Relaxed structures: TiTaMo2Al8

One point defect at a time was put into TiTaMo2Al8: Al vacancy (next to 8 Al, 2 Mo, 1 Ta and 1 Ti); Al vacancy (next to 6 Al, 3 Mo, 1 Ta and 2 Ti). The perfect cell has 36 atoms. Its lattice was held, and the atoms relaxed.

TiTaMo2Al8 (Imm2), relaxed in r2SCAN (VASP):
{"group": "Imm2", "cell": {"a": 3.905, "b": 7.738, "c": 12.188}, "sites": [["Al", "2a", 0, 0, 0.4979], ["Al", "2b", 0, 0.5, 0.5006], ["Al", "4d", 0, 0.2494, 0.3258], ["Al", "4d", 0, 0.2498, 0.9991], ["Al", "4d", 0, 0.2511, 0.6758], ["Mo", "2a", 0, 0, 0.1492], ["Mo", "2a", 0, 0, 0.8519], ["Ta", "2b", 0, 0.5, 0.1523], ["Ti", "2b", 0, 0.5, 0.8468]]}

TiTaMo2Al8 (Imm2), relaxed in PBEsol (VASP):
{"group": "Imm2", "cell": {"a": 3.924, "b": 7.701, "c": 12.128}, "sites": [["Al", "2a", 0, 0, 0.498], ["Al", "2b", 0, 0.5, 0.5004], ["Al", "4d", 0, 0.2494, 0.999], ["Al", "4d", 0, 0.2495, 0.3255], ["Al", "4d", 0, 0.2522, 0.6761], ["Mo", "2a", 0, 0, 0.1493], ["Mo", "2a", 0, 0, 0.8514], ["Ta", "2b", 0, 0.5, 0.1529], ["Ti", "2b", 0, 0.5, 0.8468]]}

A neutral Al vacancy (next to 8 Al, 2 Mo, 1 Ta and 1 Ti) in TiTaMo2Al8 (Imm2), 36-atom cell, relaxed in r2SCAN (VASP):
35
Lattice="0 -7.7381 0 5.8578 -3.8691 6.0942 -5.8578 -3.8691 6.0942" pbc="T T T"
Ta 0.009 -7.728 1.832
Mo -0.158 -3.879 1.808
Al 1.953 -5.713 2.082
Al 1.953 -2.011 2.096
Al -2 -5.83 2.164
Al -1.964 -1.91 2.162
Al 0.056 -9.701 3.947
Al 0.023 -5.756 3.952
Mo 1.953 -7.696 4.187
Ti -1.956 -3.862 4.242
Ti 1.953 -3.865 4.207
Mo -1.77 -7.738 4.305
Al 0.059 -11.506 6.074
Al 3.847 -11.506 6.074
Al -5.829 -9.647 6.078
Al -1.981 -9.647 6.078
Al 0.162 -7.893 6.11
Al 3.744 -7.893 6.11
Al -3.905 -7.707 6.088
Al -1.877 -5.828 6.084
Al 1.953 -5.812 6.097
Al 5.782 -5.828 6.084
Al -3.905 -3.904 6.058
Ta -1.962 -11.597 7.926
Mo -1.795 -7.748 7.902
Ta 1.953 -11.621 7.98
Mo 1.953 -7.724 8.031
Al 0.047 -9.699 8.258
Al 0.012 -5.779 8.256
Al -2.009 -13.57 10.042
Al -1.975 -9.625 10.046
Al 1.953 -13.448 10.113
Al 1.953 -9.761 10.102
Ti 0.003 -7.731 10.336
Mo -0.183 -11.607 10.399

A neutral Al vacancy (next to 8 Al, 2 Mo, 1 Ta and 1 Ti) in TiTaMo2Al8 (Imm2), 36-atom cell, relaxed in PBEsol (VASP):
35
Lattice="0 -7.7007 0 5.8853 -3.8503 6.0641 -5.8853 -3.8503 6.0641" pbc="T T T"
Ta 0.018 -7.689 1.834
Mo -0.166 -3.862 1.799
Al 1.962 -5.664 2.078
Al 1.962 -2.021 2.086
Al -2.008 -5.8 2.157
Al -1.975 -1.901 2.15
Al 0.054 -9.661 3.923
Al 0.023 -5.721 3.933
Mo 1.962 -7.661 4.145
Ti -1.969 -3.843 4.219
Ti 1.962 -3.842 4.194
Mo -1.777 -7.701 4.277
Al 0.059 -11.44 6.048
Al 3.864 -11.44 6.048
Al -5.852 -9.6 6.047
Al -1.995 -9.6 6.047
Al -3.924 -3.89 6.029
Al 0.175 -7.872 6.075
Al 3.749 -7.872 6.075
Al -3.924 -7.667 6.058
Al -1.877 -5.8 6.055
Al 1.962 -5.786 6.064
Al 5.801 -5.8 6.055
Ta 1.962 -11.559 7.944
Ta -1.98 -11.54 7.898
Mo -1.796 -7.712 7.863
Mo 1.962 -7.685 8.001
Al 0.046 -9.65 8.221
Al 0.013 -5.752 8.214
Al -2.015 -13.511 9.987
Al -1.984 -9.572 9.998
Al 1.962 -13.38 10.058
Al 1.962 -9.714 10.052
Mo -0.185 -11.551 10.342
Ti 0.007 -7.693 10.283

A neutral Al vacancy (next to 6 Al, 3 Mo, 1 Ta and 2 Ti) in TiTaMo2Al8 (Imm2), 36-atom cell, relaxed in r2SCAN (VASP):
35
Lattice="0 -7.7381 0 5.8578 -3.8691 6.0942 -5.8578 -3.8691 6.0942" pbc="T T T"
Mo 0.124 -3.864 1.822
Ta 0.008 -7.739 1.867
Al 1.952 -5.812 2.127
Al -1.953 -5.747 2.129
Al -1.953 -1.988 2.123
Al 2.061 -1.933 2.225
Al 0.031 -9.69 3.962
Al 0.006 -5.782 3.972
Ti -1.953 -3.875 4.211
Ti 1.988 -3.878 4.218
Mo -1.953 -7.73 4.27
Mo 1.933 -7.697 4.266
Al -1.953 -9.684 6.046
Al 3.905 -11.593 6.076
Al 1.982 -9.658 6.051
Al 3.905 -7.76 6.107
Al -3.888 -7.738 6.073
Al -0.017 -7.738 6.073
Al -5.846 -5.808 6.102
Al -1.953 -5.805 6.121
Al 1.941 -5.808 6.102
Al -3.908 -3.872 6.067
Al 0.003 -3.872 6.067
Mo -1.953 -7.83 7.903
Mo 1.829 -7.733 7.917
Ta -1.953 -11.578 7.985
Ta 1.945 -11.608 7.961
Al 0.001 -9.681 8.221
Al -0.108 -5.802 8.319
Al 1.921 -13.56 10.056
Al -1.953 -9.675 10.101
Al 1.947 -9.651 10.066
Ti -0.036 -7.747 10.312
Mo 0.019 -11.566 10.36
Al -0.03 -13.527 12.146

A neutral Al vacancy (next to 6 Al, 3 Mo, 1 Ta and 2 Ti) in TiTaMo2Al8 (Imm2), 36-atom cell, relaxed in PBEsol (VASP):
35
Lattice="0 -7.7007 0 5.8853 -3.8503 6.0641 -5.8853 -3.8503 6.0641" pbc="T T T"
Mo 0.133 -3.842 1.822
Ta 0.011 -7.703 1.865
Al 1.964 -5.778 2.116
Al -1.962 -5.713 2.128
Al -1.962 -1.987 2.12
Al 2.093 -1.932 2.235
Al 0.038 -9.636 3.939
Al 0.015 -5.764 3.948
Mo -1.962 -7.689 4.235
Mo 1.993 -7.662 4.236
Ti -1.962 -3.862 4.188
Ti 1.989 -3.862 4.199
Al 3.924 -11.531 6.045
Al -1.962 -9.634 6.002
Al 1.996 -9.609 6.021
Al -3.914 -7.701 6.023
Al -0.01 -7.701 6.023
Al -3.926 -3.855 6.037
Al 0.002 -3.855 6.037
Al 3.924 -7.722 6.102
Al -5.874 -5.782 6.073
Al -1.962 -5.784 6.088
Al 1.95 -5.782 6.073
Ta 1.951 -11.553 7.93
Mo -1.962 -7.797 7.851
Mo 1.829 -7.693 7.886
Ta -1.962 -11.514 7.95
Al -0.002 -9.629 8.18
Al -0.131 -5.782 8.299
Al 1.924 -13.486 10.003
Al -1.962 -9.604 10.045
Al 1.947 -9.615 10.013
Mo -0.031 -11.512 10.3
Ti -0.027 -7.712 10.263
Al -0.034 -13.46 12.085
